Relaxed structures: TiTaAl4

Biaxial strain was applied to TiTaAl4 in the (100) plane. Positive strain is tensile. Indices refer to the conventional cell of the ordered crystal (Imma). On the tetragonal axes of the simpler crystal in which Ti and Ta aren't told apart, (100) is of the type {100}. The atoms and the rest of the lattice relaxed, so that the only stress is the imposed one.

TiTaAl4 (Imma), +0.8% biaxial strain in the (100) plane, relaxed in PBEsol (VASP):
{"group": "Imma", "cell": {"a": 3.907, "b": 3.965, "c": 24.551}, "sites": [["Al", "4e", 0, 0.25, 0.1238], ["Al", "4e", 0, 0.25, 0.2878], ["Al", "4e", 0, 0.25, 0.462], ["Al", "4e", 0, 0.25, 0.6229], ["Ta", "4e", 0, 0.25, 0.7989], ["Ti", "4e", 0, 0.25, 0.9531]]}

TiTaAl4 (Imma), +1.6% biaxial strain in the (100) plane, relaxed in PBEsol (VASP):
{"group": "Imma", "cell": {"a": 3.883, "b": 3.996, "c": 24.746}, "sites": [["Al", "4e", 0, 0.25, 0.0379], ["Al", "4e", 0, 0.25, 0.2123], ["Al", "4e", 0, 0.25, 0.376], ["Al", "4e", 0, 0.25, 0.877], ["Ta", "4e", 0, 0.25, 0.7011], ["Ti", "4e", 0, 0.25, 0.5471]]}

TiTaAl4 (Imma), +2.4% biaxial strain in the (100) plane, relaxed in PBEsol (VASP):
{"group": "Imma", "cell": {"a": 3.86, "b": 4.028, "c": 24.941}, "sites": [["Al", "4e", 0, 0.25, 0.0377], ["Al", "4e", 0, 0.25, 0.2123], ["Al", "4e", 0, 0.25, 0.3758], ["Al", "4e", 0, 0.25, 0.8769], ["Ta", "4e", 0, 0.25, 0.7012], ["Ti", "4e", 0, 0.25, 0.5473]]}

TiTaAl4 (Imma), +2.4% biaxial strain in the (100) plane, other dimensions held, relaxed in PBEsol (VASP):
{"group": "Imma", "cell": {"a": 3.931, "b": 4.028, "c": 24.941}, "sites": [["Al", "4e", 0, 0.25, 0.1243], ["Al", "4e", 0, 0.25, 0.2874], ["Al", "4e", 0, 0.25, 0.4623], ["Al", "4e", 0, 0.25, 0.6233], ["Ta", "4e", 0, 0.25, 0.7988], ["Ti", "4e", 0, 0.25, 0.9526]]}
